Relaxed structures: Ti6Al2N

In Ti6Al2N, one Ti atom in 24 was replaced by V, Zr or Hf. All runs used one cell of 36 atoms, in which the atoms and the lattice relaxed.

Ti6Al2N (Fm-3m), relaxed in PBEsol (our DFT code):
{"group": "Fm-3m", "cell": {"a": 8.103}, "sites": [["Al", "8c", 0.25, 0.25, 0.25], ["N", "4a", 0, 0, 0], ["Ti", "24e", 0, 0, 0.2554]]}

Ti6Al2N (Fm-3m), relaxed in TM (VASP):
{"group": "Fm-3m", "cell": {"a": 8.152}, "sites": [["Al", "8c", 0.25, 0.25, 0.25], ["N", "4a", 0, 0, 0], ["Ti", "24e", 0, 0, 0.2558]]}

V substituting for Ti in Ti6Al2N (Fm-3m), 1 in 24, relaxed in PBEsol (our DFT code):
{"group": "P4mm", "cell": {"a": 8.128, "c": 7.994}, "sites": [["Al", "4d", 0.2505, 0.2505, 0.7499], ["Al", "4d", 0.2515, 0.2515, 0.2492], ["N", "1a", 0, 0, 0], ["N", "1b", 0.5, 0.5, 0.0065], ["N", "2c", 0, 0.5, 0.5011], ["Ti", "1a", 0, 0, 0.2582], ["Ti", "1a", 0, 0, 0.7412], ["Ti", "1b", 0.5, 0.5, 0.7451], ["Ti", "2c", 0, 0.5, 0.2429], ["Ti", "2c", 0, 0.5, 0.7578], ["Ti", "4e", 0, 0.2464, 0.4985], ["Ti", "4e", 0, 0.2548, 0.0007], ["Ti", "4f", 0.2467, 0.5, 0.0023], ["Ti", "4f", 0.2575, 0.5, 0.4953], ["V", "1b", 0.5, 0.5, 0.2615]]}

V substituting for Ti in Ti6Al2N (Fm-3m), 1 in 24, relaxed in r2SCAN (our DFT code) (doubtful: the cells may differ in a second way, such as a distortion that only some of them made, so their differences needn't come from the stated change):
{"group": "P4mm", "cell": {"a": 8.267, "c": 7.889}, "sites": [["Al", "4d", 0.2508, 0.2508, 0.2493], ["Al", "4d", 0.2509, 0.2509, 0.75], ["N", "1a", 0, 0, 0.0003], ["N", "1b", 0.5, 0.5, 0.0055], ["N", "2c", 0, 0.5, 0.5008], ["Ti", "1a", 0, 0, 0.2651], ["Ti", "1a", 0, 0, 0.7347], ["Ti", "1b", 0.5, 0.5, 0.7382], ["Ti", "2c", 0, 0.5, 0.2361], ["Ti", "2c", 0, 0.5, 0.7641], ["Ti", "4e", 0, 0.249, 0.4989], ["Ti", "4e", 0, 0.2521, 0.0003], ["Ti", "4f", 0.2495, 0.5, 0.0032], ["Ti", "4f", 0.2549, 0.5, 0.4949], ["V", "1b", 0.5, 0.5, 0.2681]]}

V substituting for Ti in Ti6Al2N (Fm-3m), 1 in 24, relaxed in HSE06 (our DFT code) (doubtful: the cells may differ in a second way, such as a distortion that only some of them made, so their differences needn't come from the stated change):
{"group": "P4mm", "cell": {"a": 8.222, "c": 7.881}, "sites": [["Al", "4d", 0.2508, 0.2508, 0.2489], ["Al", "4d", 0.2509, 0.2509, 0.7501], ["N", "1a", 0, 0, 0.0003], ["N", "1b", 0.5, 0.5, 0.0036], ["N", "2c", 0, 0.5, 0.5003], ["Ti", "1a", 0, 0, 0.2671], ["Ti", "1a", 0, 0, 0.7326], ["Ti", "1b", 0.5, 0.5, 0.7362], ["Ti", "2c", 0, 0.5, 0.2342], ["Ti", "2c", 0, 0.5, 0.7656], ["Ti", "4e", 0, 0.2484, 0.499], ["Ti", "4e", 0, 0.2526, 0.0004], ["Ti", "4f", 0.2491, 0.5, 0.0034], ["Ti", "4f", 0.2561, 0.5, 0.4956], ["V", "1b", 0.5, 0.5, 0.2701]]}

Zr substituting for Ti in Ti6Al2N (Fm-3m), 1 in 24, relaxed in PBEsol (our DFT code):
{"group": "P4mm", "cell": {"a": 8.147, "c": 8.103}, "sites": [["Al", "4d", 0.2465, 0.2465, 0.2502], ["Al", "4d", 0.2493, 0.2493, 0.7501], ["N", "1a", 0, 0, 0.0002], ["N", "1b", 0.5, 0.5, 0.9862], ["N", "2c", 0, 0.5, 0.4998], ["Ti", "1a", 0, 0, 0.2563], ["Ti", "1a", 0, 0, 0.7443], ["Ti", "1b", 0.5, 0.5, 0.7342], ["Ti", "2c", 0, 0.5, 0.2426], ["Ti", "2c", 0, 0.5, 0.7577], ["Ti", "4e", 0, 0.2438, 0.502], ["Ti", "4e", 0, 0.2543, 0.9992], ["Ti", "4f", 0.2451, 0.5, 0.9985], ["Ti", "4f", 0.2492, 0.5, 0.5046], ["Zr", "1b", 0.5, 0.5, 0.2612]]}

Zr substituting for Ti in Ti6Al2N (Fm-3m), 1 in 24, relaxed in r2SCAN (our DFT code):
{"group": "P4mm", "cell": {"a": 8.276, "c": 8.022}, "sites": [["Al", "4d", 0.247, 0.247, 0.2499], ["Al", "4d", 0.2492, 0.2492, 0.7499], ["N", "1a", 0, 0, 0.9995], ["N", "1b", 0.5, 0.5, 0.9854], ["N", "2c", 0, 0.5, 0.4993], ["Ti", "1a", 0, 0, 0.2626], ["Ti", "1a", 0, 0, 0.737], ["Ti", "1b", 0.5, 0.5, 0.7301], ["Ti", "2c", 0, 0.5, 0.2361], ["Ti", "2c", 0, 0.5, 0.7639], ["Ti", "4e", 0, 0.2467, 0.5024], ["Ti", "4e", 0, 0.2514, 0.9995], ["Ti", "4f", 0.2471, 0.5, 0.9985], ["Ti", "4f", 0.2471, 0.5, 0.5052], ["Zr", "1b", 0.5, 0.5, 0.2651]]}

Zr substituting for Ti in Ti6Al2N (Fm-3m), 1 in 24, relaxed in HSE06 (our DFT code):
{"group": "P4mm", "cell": {"a": 8.241, "c": 7.999}, "sites": [["Al", "4d", 0.247, 0.247, 0.2499], ["Al", "4d", 0.2492, 0.2492, 0.7499], ["N", "1a", 0, 0, 0.9987], ["N", "1b", 0.5, 0.5, 0.9855], ["N", "2c", 0, 0.5, 0.4989], ["Ti", "1a", 0, 0, 0.2641], ["Ti", "1a", 0, 0, 0.7344], ["Ti", "1b", 0.5, 0.5, 0.7287], ["Ti", "2c", 0, 0.5, 0.2337], ["Ti", "2c", 0, 0.5, 0.7663], ["Ti", "4e", 0, 0.246, 0.5029], ["Ti", "4e", 0, 0.2515, 0.9998], ["Ti", "4f", 0.2461, 0.5, 0.9986], ["Ti", "4f", 0.2467, 0.5, 0.5052], ["Zr", "1b", 0.5, 0.5, 0.2654]]}

Hf substituting for Ti in Ti6Al2N (Fm-3m), 1 in 24, relaxed in PBEsol (our DFT code):
{"group": "P4mm", "cell": {"a": 8.126, "c": 8.137}, "sites": [["Al", "4d", 0.2475, 0.2475, 0.2503], ["Al", "4d", 0.2493, 0.2493, 0.75], ["Hf", "1b", 0.5, 0.5, 0.2589], ["N", "1a", 0, 0, 0.9997], ["N", "1b", 0.5, 0.5, 0.9901], ["N", "2c", 0, 0.5, 0.4993], ["Ti", "1a", 0, 0, 0.2549], ["Ti", "1a", 0, 0, 0.7452], ["Ti", "1b", 0.5, 0.5, 0.7387], ["Ti", "2c", 0, 0.5, 0.2439], ["Ti", "2c", 0, 0.5, 0.7554], ["Ti", "4e", 0, 0.2435, 0.5013], ["Ti", "4e", 0, 0.255, 0.9996], ["Ti", "4f", 0.2439, 0.5, 0.9979], ["Ti", "4f", 0.2512, 0.5, 0.5048]]}

Hf substituting for Ti in Ti6Al2N (Fm-3m), 1 in 24, relaxed in r2SCAN (our DFT code):
{"group": "P4mm", "cell": {"a": 8.28, "c": 8.003}, "sites": [["Al", "4d", 0.2482, 0.2482, 0.2501], ["Al", "4d", 0.2491, 0.2491, 0.7499], ["Hf", "1b", 0.5, 0.5, 0.2647], ["N", "1a", 0, 0, 0.9992], ["N", "1b", 0.5, 0.5, 0.9896], ["N", "2c", 0, 0.5, 0.499], ["Ti", "1a", 0, 0, 0.2631], ["Ti", "1a", 0, 0, 0.7363], ["Ti", "1b", 0.5, 0.5, 0.732], ["Ti", "2c", 0, 0.5, 0.2356], ["Ti", "2c", 0, 0.5, 0.7637], ["Ti", "4e", 0, 0.2472, 0.5015], ["Ti", "4e", 0, 0.2513, 0.0001], ["Ti", "4f", 0.2469, 0.5, 0.9979], ["Ti", "4f", 0.2479, 0.5, 0.5052]]}

Hf substituting for Ti in Ti6Al2N (Fm-3m), 1 in 24, relaxed in TM (VASP):
{"group": "P4mm", "cell": {"a": 8.23, "c": 8.071}, "sites": [["Al", "4d", 0.248, 0.248, 0.2502], ["Al", "4d", 0.2493, 0.2493, 0.75], ["Hf", "1b", 0.5, 0.5, 0.2615], ["N", "1a", 0, 0, 0.9996], ["N", "1b", 0.5, 0.5, 0.991], ["N", "2c", 0, 0.5, 0.4992], ["Ti", "1a", 0, 0, 0.2603], ["Ti", "1a", 0, 0, 0.7397], ["Ti", "1b", 0.5, 0.5, 0.7353], ["Ti", "2c", 0, 0.5, 0.239], ["Ti", "2c", 0, 0.5, 0.7605], ["Ti", "4e", 0, 0.2457, 0.5012], ["Ti", "4e", 0, 0.2528, 0], ["Ti", "4f", 0.2455, 0.5, 0.998], ["Ti", "4f", 0.2499, 0.5, 0.5044]]}

Hf substituting for Ti in Ti6Al2N (Fm-3m), 1 in 24, relaxed in HSE06 (our DFT code):
{"group": "P4mm", "cell": {"a": 8.252, "c": 7.973}, "sites": [["Al", "4d", 0.2478, 0.2478, 0.2501], ["Al", "4d", 0.249, 0.249, 0.7499], ["Hf", "1b", 0.5, 0.5, 0.2659], ["N", "1a", 0, 0, 0.9982], ["N", "1b", 0.5, 0.5, 0.9887], ["N", "2c", 0, 0.5, 0.4984], ["Ti", "1a", 0, 0, 0.2647], ["Ti", "1a", 0, 0, 0.7337], ["Ti", "1b", 0.5, 0.5, 0.7293], ["Ti", "2c", 0, 0.5, 0.2326], ["Ti", "2c", 0, 0.5, 0.7661], ["Ti", "4e", 0, 0.2465, 0.5019], ["Ti", "4e", 0, 0.2515, 0.0005], ["Ti", "4f", 0.2461, 0.5, 0.9981], ["Ti", "4f", 0.2468, 0.5, 0.5058]]}
